Relaxed structures: RuNi5

Films of RuNi5 with (010) faces were cut to different thicknesses. Each has the bulk's composition, and bare surfaces. Indices refer to the conventional cell of the ordered crystal (Pmmn). On the cubic axes of the simpler crystal in which Ni and Ru aren't told apart, (010) is of the type {110}. The in-plane lattice was held at the bulk's, and all atoms relaxed.

RuNi5 (Pmmn), spin-polarized, relaxed in PBEsol:
{"group": "Pmmn", "origin": 2, "cell": {"a": 3.514, "b": 7.479, "c": 4.986}, "sites": [["Ni", "2a", 0.25, 0.25, 0.1271], ["Ni", "4e", 0.25, 0.5824, 0.6248], ["Ni", "4e", 0.25, 0.5842, 0.1214], ["Ru", "2a", 0.25, 0.25, 0.6272]]}

The (010) surface of RuNi5 (Pmmn), 3.7 Å film, spin-polarized, relaxed in r2SCAN:
6
Lattice="5.0274 0 0 0 3.564 0 0 0 15.5067" pbc="T T F"
Ni 1.872 0 6.589
Ni 4.432 0 6.589
Ni 0.638 1.782 7.753
Ru 3.152 1.782 7.753
Ni 1.872 0 8.918
Ni 4.432 0 8.918

The (010) surface of RuNi5 (Pmmn), 3.7 Å film, spin-polarized, relaxed in PBEsol:
6
Lattice="4.9859 0 0 0 3.5138 0 0 0 15.5067" pbc="T T F"
Ni 1.875 0 6.589
Ni 4.377 0 6.589
Ni 0.633 1.757 7.753
Ru 3.126 1.757 7.753
Ni 1.875 0 8.917
Ni 4.377 0 8.917

The (010) surface of RuNi5 (Pmmn), 7.5 Å film, spin-polarized, relaxed in r2SCAN:
12
Lattice="5.0274 0 0 0 3.564 0 0 0 19.2457" pbc="T T F"
Ni 1.831 0 6.591
Ni 4.421 0 6.601
Ru 3.134 1.782 7.678
Ni 0.631 1.782 7.775
Ni 1.862 0 9.031
Ni 4.419 0 8.986
Ni 3.166 1.782 10.215
Ni 0.609 1.782 10.26
Ni 4.396 0 11.471
Ru 1.893 0 11.567
Ni 0.606 1.782 12.645
Ni 3.196 1.782 12.655

The (010) surface of RuNi5 (Pmmn), 7.5 Å film, spin-polarized, relaxed in PBEsol:
12
Lattice="4.9859 0 0 0 3.5138 0 0 0 19.2457" pbc="T T F"
Ni 1.866 0 6.64
Ni 4.362 0 6.619
Ru 3.115 1.757 7.697
Ni 0.621 1.757 7.76
Ni 4.375 0 9.017
Ni 1.863 0 9.054
Ni 0.611 1.757 10.229
Ni 3.123 1.757 10.192
Ru 1.871 0 11.548
Ni 4.365 0 11.486
Ni 0.624 1.757 12.626
Ni 3.12 1.757 12.606

The (010) surface of RuNi5 (Pmmn), 11.2 Å film, spin-polarized, relaxed in r2SCAN:
18
Lattice="5.0274 0 0 0 3.564 0 0 0 22.9847" pbc="T T F"
Ni 1.837 0 6.566
Ni 4.433 0 6.594
Ru 3.144 1.782 7.671
Ni 0.644 1.782 7.75
Ni 1.868 0 9.009
Ni 4.425 0 8.992
Ni 3.172 1.782 10.227
Ni 0.613 1.782 10.255
Ru 1.893 0 11.492
Ni 4.399 0 11.492
Ni 0.613 1.782 12.73
Ni 3.172 1.782 12.758
Ni 1.868 0 13.976
Ni 4.425 0 13.992
Ni 0.644 1.782 15.235
Ru 3.144 1.782 15.314
Ni 1.837 0 16.419
Ni 4.433 0 16.39

The (010) surface of RuNi5 (Pmmn), 11.2 Å film, spin-polarized, relaxed in PBEsol:
18
Lattice="4.9859 0 0 0 3.5138 0 0 0 22.9847" pbc="T T F"
Ni 1.878 0 6.631
Ni 4.37 0 6.629
Ru 3.125 1.757 7.697
Ni 0.628 1.757 7.768
Ni 1.871 0 9.034
Ni 4.378 0 9.034
Ni 3.117 1.757 10.233
Ni 0.611 1.757 10.265
Ru 1.867 0 11.492
Ni 4.356 0 11.492
Ni 0.611 1.757 12.72
Ni 3.117 1.757 12.752
Ni 1.871 0 13.95
Ni 4.378 0 13.951
Ni 0.628 1.757 15.217
Ru 3.125 1.757 15.288
Ni 1.878 0 16.353
Ni 4.37 0 16.356

The (010) surface of RuNi5 (Pmmn), 15.0 Å film, spin-polarized, relaxed in r2SCAN:
24
Lattice="5.0274 0 0 0 3.564 0 0 0 26.7237" pbc="T T F"
Ni 1.829 0 6.553
Ni 4.424 0 6.58
Ni 0.635 1.782 7.74
Ru 3.135 1.782 7.653
Ni 1.86 0 8.997
Ni 4.417 0 8.981
Ni 0.602 1.782 10.245
Ni 3.164 1.782 10.208
Ru 1.883 0 11.481
Ni 4.392 0 11.478
Ni 0.606 1.782 12.729
Ni 3.166 1.782 12.73
Ni 1.862 0 13.994
Ni 4.421 0 13.994
Ni 0.636 1.782 15.246
Ru 3.144 1.782 15.243
Ni 1.863 0 16.516
Ni 4.425 0 16.478
Ni 0.611 1.782 17.743
Ni 3.167 1.782 17.727
Ni 4.393 0 18.984
Ru 1.892 0 19.07
Ni 0.603 1.782 20.144
Ni 3.199 1.782 20.171

The (010) surface of RuNi5 (Pmmn), 15.0 Å film, spin-polarized, relaxed in PBEsol:
24
Lattice="4.9859 0 0 0 3.5138 0 0 0 26.7237" pbc="T T F"
Ni 1.866 0 6.633
Ni 4.361 0 6.63
Ru 3.114 1.757 7.695
Ni 0.617 1.757 7.77
Ni 1.857 0 9.036
Ni 4.366 0 9.035
Ni 3.106 1.757 10.227
Ni 0.599 1.757 10.275
Ru 1.859 0 11.492
Ni 4.35 0 11.497
Ni 0.608 1.757 12.741
Ni 3.112 1.757 12.741
Ni 1.874 0 13.983
Ni 4.378 0 13.983
Ni 0.636 1.757 15.227
Ru 3.127 1.757 15.232
Ni 4.387 0 16.449
Ni 1.88 0 16.496
Ni 0.62 1.757 17.689
Ni 3.129 1.757 17.688
Ru 1.872 0 19.029
Ni 4.369 0 18.953
Ni 0.625 1.757 20.094
Ni 3.12 1.757 20.091
